Relaxed structures: SnGe7C2

A uniaxial stress strained SnGe7C2 along [100]. Positive strain is tensile. Indices refer to the conventional cell of the ordered crystal (I-4m2). The atoms and the rest of the lattice relaxed, so that the only stress is the imposed one.

SnGe7C2 (I-4m2), -0.75% uniaxial strain along [100], relaxed in r2SCAN (VASP):
{"group": "Imm2", "cell": {"a": 3.699, "b": 3.738, "c": 27.617}, "sites": [["C", "2b", 0, 0.5, 0.6472], ["C", "2b", 0, 0.5, 0.8528], ["Ge", "2a", 0, 0, 0.1082], ["Ge", "2a", 0, 0, 0.3155], ["Ge", "2a", 0, 0, 0.4999], ["Ge", "2a", 0, 0, 0.6842], ["Ge", "2a", 0, 0, 0.8916], ["Ge", "2b", 0, 0.5, 0.0541], ["Ge", "2b", 0, 0.5, 0.4462], ["Sn", "2b", 0, 0.5, 0.2503]]}

SnGe7C2 (I-4m2), -0.75% uniaxial strain along [100], relaxed in PBEsol (VASP):
{"group": "Imm2", "cell": {"a": 3.678, "b": 3.71, "c": 27.688}, "sites": [["C", "2a", 0, 0, 0.6473], ["C", "2a", 0, 0, 0.8528], ["Ge", "2a", 0, 0, 0.0543], ["Ge", "2a", 0, 0, 0.446], ["Ge", "2b", 0, 0.5, 0.1088], ["Ge", "2b", 0, 0.5, 0.3161], ["Ge", "2b", 0, 0.5, 0.4999], ["Ge", "2b", 0, 0.5, 0.6836], ["Ge", "2b", 0, 0.5, 0.8911], ["Sn", "2a", 0, 0, 0.2501]]}

SnGe7C2 (I-4m2), +0.75% uniaxial strain along [100], relaxed in r2SCAN (VASP):
{"group": "Imm2", "cell": {"a": 3.717, "b": 3.755, "c": 27.518}, "sites": [["C", "2a", 0, 0, 0.6472], ["C", "2a", 0, 0, 0.8528], ["Ge", "2a", 0, 0, 0.0541], ["Ge", "2a", 0, 0, 0.4462], ["Ge", "2b", 0, 0.5, 0.1082], ["Ge", "2b", 0, 0.5, 0.3153], ["Ge", "2b", 0, 0.5, 0.4999], ["Ge", "2b", 0, 0.5, 0.6843], ["Ge", "2b", 0, 0.5, 0.8916], ["Sn", "2a", 0, 0, 0.2504]]}

SnGe7C2 (I-4m2), +0.75% uniaxial strain along [100], relaxed in PBEsol (VASP):
{"group": "Imm2", "cell": {"a": 3.701, "b": 3.733, "c": 27.553}, "sites": [["C", "2a", 0, 0, 0.6473], ["C", "2a", 0, 0, 0.8528], ["Ge", "2a", 0, 0, 0.0543], ["Ge", "2a", 0, 0, 0.446], ["Ge", "2b", 0, 0.5, 0.1088], ["Ge", "2b", 0, 0.5, 0.3161], ["Ge", "2b", 0, 0.5, 0.4999], ["Ge", "2b", 0, 0.5, 0.6836], ["Ge", "2b", 0, 0.5, 0.8911], ["Sn", "2a", 0, 0, 0.2501]]}

SnGe7C2 (I-4m2), +1.5% uniaxial strain along [100], relaxed in r2SCAN (VASP):
{"group": "Imm2", "cell": {"a": 3.708, "b": 3.783, "c": 27.438}, "sites": [["C", "2b", 0, 0.5, 0.6473], ["C", "2b", 0, 0.5, 0.8528], ["Ge", "2a", 0, 0, 0.1082], ["Ge", "2a", 0, 0, 0.3149], ["Ge", "2a", 0, 0, 0.4997], ["Ge", "2a", 0, 0, 0.6843], ["Ge", "2a", 0, 0, 0.8915], ["Ge", "2b", 0, 0.5, 0.0543], ["Ge", "2b", 0, 0.5, 0.4463], ["Sn", "2b", 0, 0.5, 0.2507]]}

SnGe7C2 (I-4m2), +1.5% uniaxial strain along [100], relaxed in PBEsol (VASP):
{"group": "Imm2", "cell": {"a": 3.696, "b": 3.761, "c": 27.478}, "sites": [["C", "2a", 0, 0, 0.6473], ["C", "2a", 0, 0, 0.8529], ["Ge", "2a", 0, 0, 0.0545], ["Ge", "2a", 0, 0, 0.4461], ["Ge", "2b", 0, 0.5, 0.1087], ["Ge", "2b", 0, 0.5, 0.3159], ["Ge", "2b", 0, 0.5, 0.4998], ["Ge", "2b", 0, 0.5, 0.6835], ["Ge", "2b", 0, 0.5, 0.891], ["Sn", "2a", 0, 0, 0.2502]]}

SnGe7C2 (I-4m2), +1.5% uniaxial strain along [100], other dimensions held, relaxed in r2SCAN (VASP):
{"group": "Imm2", "cell": {"a": 3.727, "b": 3.783, "c": 27.58}, "sites": [["C", "2a", 0, 0, 0.6472], ["C", "2a", 0, 0, 0.8528], ["Ge", "2a", 0, 0, 0.0541], ["Ge", "2a", 0, 0, 0.4463], ["Ge", "2b", 0, 0.5, 0.1081], ["Ge", "2b", 0, 0.5, 0.3152], ["Ge", "2b", 0, 0.5, 0.4998], ["Ge", "2b", 0, 0.5, 0.6843], ["Ge", "2b", 0, 0.5, 0.8917], ["Sn", "2a", 0, 0, 0.2505]]}

SnGe7C2 (I-4m2), +1.5% uniaxial strain along [100], other dimensions held, relaxed in PBEsol (VASP):
{"group": "Imm2", "cell": {"a": 3.705, "b": 3.761, "c": 27.622}, "sites": [["C", "2a", 0, 0, 0.6473], ["C", "2a", 0, 0, 0.8529], ["Ge", "2a", 0, 0, 0.0544], ["Ge", "2a", 0, 0, 0.4461], ["Ge", "2b", 0, 0.5, 0.1087], ["Ge", "2b", 0, 0.5, 0.316], ["Ge", "2b", 0, 0.5, 0.4998], ["Ge", "2b", 0, 0.5, 0.6835], ["Ge", "2b", 0, 0.5, 0.8912], ["Sn", "2a", 0, 0, 0.2502]]}
